Relaxed structures: TaNb3S8

Films of TaNb3S8 with (100) faces were cut to different thicknesses. Each has the bulk's composition, and bare surfaces. Indices refer to the conventional cell of the ordered crystal (Cmmm). On the tetragonal axes of the simpler crystal in which Nb and Ta aren't told apart, (100) is of the type {110}. The in-plane lattice was held at the bulk's, and all atoms relaxed.

The (100) surface of TaNb3S8 (Cmmm), 4.2 Å film, relaxed in PBEsol:
12
Lattice="8.4872 0 0 0 6.5915 0 0 0 16.5301" pbc="T T F"
S 0 0 6.547
S 0 3.296 6.545
Nb 4.244 0 8.265
Nb 0 1.649 8.265
S 2.528 1.654 8.265
S 5.959 1.654 8.265
Ta 4.244 3.296 8.265
Nb 0 4.942 8.265
S 2.528 4.937 8.265
S 5.959 4.937 8.265
S 0 0 9.983
S 0 3.296 9.985

The (100) surface of TaNb3S8 (Cmmm), 8.5 Å film, relaxed in PBEsol:
24
Lattice="8.4872 0 0 0 6.5915 0 0 0 20.7693" pbc="T T F"
S 0 0 6.277
S 0 3.296 6.267
Nb 0 1.654 7.941
Nb 0 4.938 7.941
S 2.557 1.658 8.112
S 5.93 1.658 8.112
S 2.557 4.933 8.112
S 5.93 4.933 8.112
Nb 4.244 0 8.658
Ta 4.244 3.296 8.656
S 0 0 9.814
S 0 3.296 9.817
S 4.244 0 10.956
S 4.244 3.296 10.952
Nb 0 0 12.111
Ta 0 3.296 12.114
S 1.686 1.658 12.657
S 6.801 1.658 12.657
S 1.686 4.933 12.657
S 6.801 4.933 12.657
Nb 4.244 1.654 12.828
Nb 4.244 4.938 12.828
S 4.244 0 14.492
S 4.244 3.296 14.502

The (100) surface of TaNb3S8 (Cmmm), 12.7 Å film, relaxed in PBEsol:
36
Lattice="8.4872 0 0 0 6.5915 0 0 0 25.0085" pbc="T T F"
S 0 0 6.49
S 0 3.296 6.488
S 2.529 1.665 8.11
S 5.958 1.665 8.11
S 2.529 4.926 8.11
S 5.958 4.926 8.11
Nb 0 1.649 8.175
Nb 0 4.943 8.175
Nb 4.244 0 8.381
Ta 4.244 3.296 8.511
S 0 0 9.981
S 0 3.296 9.992
S 4.244 0 10.674
S 4.244 3.296 10.804
Nb 0 0 12.504
Nb 4.244 1.489 12.504
S 1.76 1.645 12.504
S 6.727 1.645 12.504
Ta 0 3.296 12.504
S 1.76 4.947 12.504
S 6.727 4.947 12.504
Nb 4.244 5.103 12.504
S 4.244 3.296 14.205
S 4.244 0 14.334
S 0 0 15.027
S 0 3.296 15.016
Ta 4.244 3.296 16.497
Nb 4.244 0 16.628
Nb 0 1.649 16.834
Nb 0 4.943 16.834
S 2.529 1.665 16.899
S 5.958 1.665 16.899
S 2.529 4.926 16.899
S 5.958 4.926 16.899
S 0 0 18.519
S 0 3.296 18.52
